Relaxed structures: Zr6RuIn

Films of Zr6RuIn with (10-10) faces were cut to different thicknesses. Each has the bulk's composition, and bare surfaces. Indices refer to the conventional cell of the ordered crystal (R-3). The in-plane lattice was held at the bulk's, and all atoms relaxed.

Zr6RuIn (R-3), relaxed in PBEsol:
{"group": "R-3", "cell": {"a": 8.075, "c": 8.81}, "sites": [["In", "3b", 0, 0, 0.5], ["Ru", "3a", 0, 0, 0], ["Zr", "18f", 0.0144, 0.2416, 0.2219]]}

The (10-10) surface of Zr6RuIn (R-3), 4.7 Å film, relaxed in r2SCAN:
16
Lattice="8.2116 0 0 0 8.8874 0 0 0 16.8177" pbc="T T F"
Zr 0.024 3.256 7.124
Zr 7.974 7.865 7.139
Zr 5.775 5.185 7.167
Zr 2.437 5.575 7.186
Zr 5.695 1.829 7.335
Zr 2.298 1.17 7.499
In 4.461 7.855 7.479
Ru 3.806 3.53 8.205
Ru 0.299 5.357 8.613
In 7.857 1.033 9.338
Zr 1.808 7.718 9.319
Zr 6.623 7.059 9.483
Zr 1.669 3.313 9.632
Zr 4.343 1.022 9.678
Zr 6.543 3.702 9.65
Zr 4.082 5.631 9.693

The (10-10) surface of Zr6RuIn (R-3), 4.7 Å film, relaxed in PBEsol:
16
Lattice="8.0744 0 0 0 8.8098 0 0 0 16.8177" pbc="T T F"
Zr 0.076 3.272 7.191
Zr 5.735 5.162 7.171
Zr 2.365 5.608 7.165
Zr 7.846 7.753 7.158
Zr 5.577 1.846 7.307
Zr 2.239 1.124 7.478
In 4.426 7.8 7.509
Ru 3.709 3.483 8.097
Ru 0.328 5.327 8.72
In 7.686 1.01 9.309
Zr 1.798 7.685 9.34
Zr 6.535 6.964 9.51
Zr 6.377 3.648 9.647
Zr 3.961 5.537 9.627
Zr 4.266 1.057 9.66
Zr 1.672 3.201 9.652

The (10-10) surface of Zr6RuIn (R-3), 7.0 Å film, relaxed in r2SCAN:
24
Lattice="8.2116 0 0 0 8.8874 0 0 0 19.1489" pbc="T T F"
In 4.88 8.135 6.428
Zr 6.285 5.085 6.88
Zr 6.327 2.325 6.963
Zr 2.815 1.572 7.13
Zr 2.797 5.961 7.056
Zr 7.79 7.859 7.752
Ru 4.057 3.755 8.025
Zr 0.704 3.966 8.209
Zr 5.279 0.739 9.044
Zr 5.26 6.617 9.101
Zr 2.211 8.166 9.317
In 0 1.481 9.574
Ru 0 5.925 9.574
Zr 6.001 3.684 9.832
Zr 2.951 5.233 10.048
Zr 2.933 2.224 10.105
Zr 7.508 7.884 10.94
Ru 4.154 8.094 11.124
Zr 0.421 3.99 11.397
Zr 5.397 1.39 12.019
Zr 5.415 5.889 12.093
Zr 1.884 0.638 12.185
Zr 1.927 6.765 12.269
In 3.332 3.715 12.721

The (10-10) surface of Zr6RuIn (R-3), 7.0 Å film, relaxed in PBEsol:
24
Lattice="8.0744 0 0 0 8.8098 0 0 0 19.1489" pbc="T T F"
In 4.796 8.067 6.446
Zr 6.202 5.051 6.921
Zr 6.239 2.297 6.984
Zr 2.736 5.91 7.11
Zr 2.743 1.549 7.173
Zr 7.677 7.799 7.775
Ru 3.984 3.714 8.045
Zr 0.711 3.909 8.202
Zr 5.185 0.738 9.034
Zr 5.183 6.549 9.078
Zr 2.164 8.089 9.328
In 0 1.468 9.574
Ru 0 5.873 9.574
Zr 5.91 3.657 9.821
Zr 2.89 2.199 10.115
Zr 2.891 5.197 10.071
Zr 7.363 7.837 10.947
Ru 4.09 8.032 11.104
Zr 0.397 3.948 11.374
Zr 5.332 1.387 11.975
Zr 5.338 5.836 12.039
Zr 1.836 0.639 12.165
Zr 1.872 6.695 12.228
In 3.279 3.68 12.703

The (10-10) surface of Zr6RuIn (R-3), 9.3 Å film, relaxed in r2SCAN:
32
Lattice="8.2116 0 0 0 8.8874 0 0 0 21.4801" pbc="T T F"
Zr 1.49 6.842 6.695
Zr 6.887 2.011 6.852
Zr 5.858 5.061 6.982
In 4.242 7.658 7.13
Zr 2.218 1.247 7.371
Ru 4.495 2.907 7.478
Zr 0.566 4.061 7.77
Zr 7.297 7.808 8.058
Zr 3.161 4.864 8.76
Zr 5.154 0.824 9.074
Zr 1.947 7.92 9.421
In 0 1.481 9.576
Zr 6.19 3.879 9.582
Ru 8.207 5.913 9.572
Zr 4.995 6.811 10.143
Zr 3.041 1.957 10.418
Zr 1.065 3.968 11.062
Zr 7.323 8.001 11.337
Ru 4.11 0.012 11.908
Zr 6.128 2.046 11.898
In 4.106 4.444 11.904
Zr 2.159 6.892 12.06
Zr 7.164 5.101 12.406
Zr 0.945 1.061 12.721
Zr 5.02 7.005 13.423
Zr 3.54 1.864 13.71
Ru 7.823 3.018 14.002
Zr 1.888 4.678 14.11
In 8.076 7.154 14.351
Zr 6.459 0.864 14.498
Zr 5.43 3.914 14.628
Zr 2.615 7.97 14.785

The (10-10) surface of Zr6RuIn (R-3), 9.3 Å film, relaxed in PBEsol:
32
Lattice="8.0744 0 0 0 8.8098 0 0 0 21.4801" pbc="T T F"
Zr 1.291 6.62 6.772
Zr 6.503 2.181 6.894
Zr 6.057 5.225 7.143
In 4.11 7.497 7.173
Zr 2.187 1.099 7.356
Ru 4.278 2.869 7.74
Zr 0.7 3.878 7.945
Zr 7.188 7.88 8.024
Zr 3.137 5.011 8.792
Zr 5.007 0.713 9.127
Ru 8.059 5.916 9.544
Zr 1.936 7.893 9.457
In 8.072 1.466 9.573
Zr 6.051 3.803 9.6
Zr 4.972 6.717 10.169
Zr 2.997 2.004 10.355
Zr 1.04 3.869 11.125
Zr 7.14 7.966 11.312
Zr 6.06 2.07 11.88
In 4.039 4.407 11.907
Ru 4.053 8.767 11.936
Zr 2.101 6.79 12.023
Zr 7.105 5.16 12.353
Zr 0.9 0.862 12.688
Zr 3.337 1.996 13.536
Zr 4.924 6.803 13.456
Ru 7.833 3.004 13.74
Zr 1.85 4.774 14.124
Zr 6.054 0.648 14.337
In 8.001 7.186 14.307
Zr 5.608 3.692 14.586
Zr 2.747 8.063 14.708

The (10-10) surface of Zr6RuIn (R-3), 11.7 Å film, relaxed in r2SCAN:
40
Lattice="8.2116 0 0 0 8.8874 0 0 0 23.8114" pbc="T T F"
Zr 1.399 6.711 6.664
Zr 6.708 2.154 6.815
Zr 6.038 5.2 7.068
In 4.187 7.565 7.12
Zr 2.213 1.153 7.261
Ru 4.445 2.945 7.575
Zr 0.653 3.969 7.884
Zr 7.312 7.915 7.955
Zr 3.203 4.971 8.772
Zr 5.099 0.794 9.009
Zr 1.959 7.938 9.356
In 8.182 1.48 9.529
Ru 8.189 5.925 9.503
Zr 6.176 3.844 9.627
Zr 5.075 6.804 10.163
Zr 3.003 1.986 10.312
Zr 1.04 3.993 11.113
Zr 7.433 7.83 11.238
Ru 4.106 0 11.906
Zr 5.947 1.886 11.856
In 4.106 4.444 11.906
Zr 2.264 7.001 11.955
Zr 0.778 1.057 12.574
Zr 7.171 4.894 12.698
Zr 5.208 6.901 13.499
Zr 3.137 2.084 13.648
Zr 2.036 5.043 14.184
Ru 0.022 2.962 14.308
In 0.03 7.407 14.283
Zr 6.252 0.949 14.455
Zr 3.113 8.093 14.802
Zr 5.009 3.917 15.04
Zr 0.899 0.972 15.856
Zr 7.559 4.919 15.927
Ru 3.766 5.943 16.237
Zr 5.999 7.734 16.55
In 4.025 1.322 16.691
Zr 2.173 3.687 16.744
Zr 1.503 6.734 16.997
Zr 6.813 2.177 17.148

The (10-10) surface of Zr6RuIn (R-3), 11.7 Å film, relaxed in PBEsol:
40
Lattice="8.0744 0 0 0 8.8098 0 0 0 23.8114" pbc="T T F"
Zr 1.304 6.599 6.771
Zr 6.484 2.176 6.904
Zr 6.034 5.201 7.178
In 4.12 7.485 7.158
Zr 2.162 1.091 7.302
Ru 4.251 2.919 7.736
Zr 0.716 3.858 7.962
Zr 7.194 7.891 7.983
Zr 3.139 5.035 8.843
Zr 4.997 0.721 9.087
Zr 1.957 7.92 9.417
Ru 8.072 5.883 9.524
In 8.034 1.465 9.571
Zr 6.065 3.798 9.659
Zr 5.035 6.713 10.181
Zr 2.957 2.031 10.289
Zr 1.005 3.934 11.14
Zr 7.275 7.796 11.26
Ru 4.037 0 11.906
Zr 5.866 1.916 11.873
In 4.037 4.405 11.906
Zr 2.208 6.894 11.938
Zr 0.799 1.013 12.552
Zr 7.069 4.875 12.671
Zr 5.117 6.779 13.522
Zr 3.04 2.096 13.63
Zr 2.009 5.012 14.153
In 0.04 7.345 14.241
Ru 0.003 2.927 14.287
Zr 6.118 0.889 14.394
Zr 3.078 8.089 14.725
Zr 4.936 3.775 14.968
Zr 0.88 0.919 15.829
Zr 7.358 4.951 15.849
Ru 3.824 5.891 16.076
Zr 5.913 7.718 16.51
Zr 2.04 3.609 16.633
In 3.954 1.324 16.654
Zr 1.59 6.634 16.908
Zr 6.77 2.211 17.04
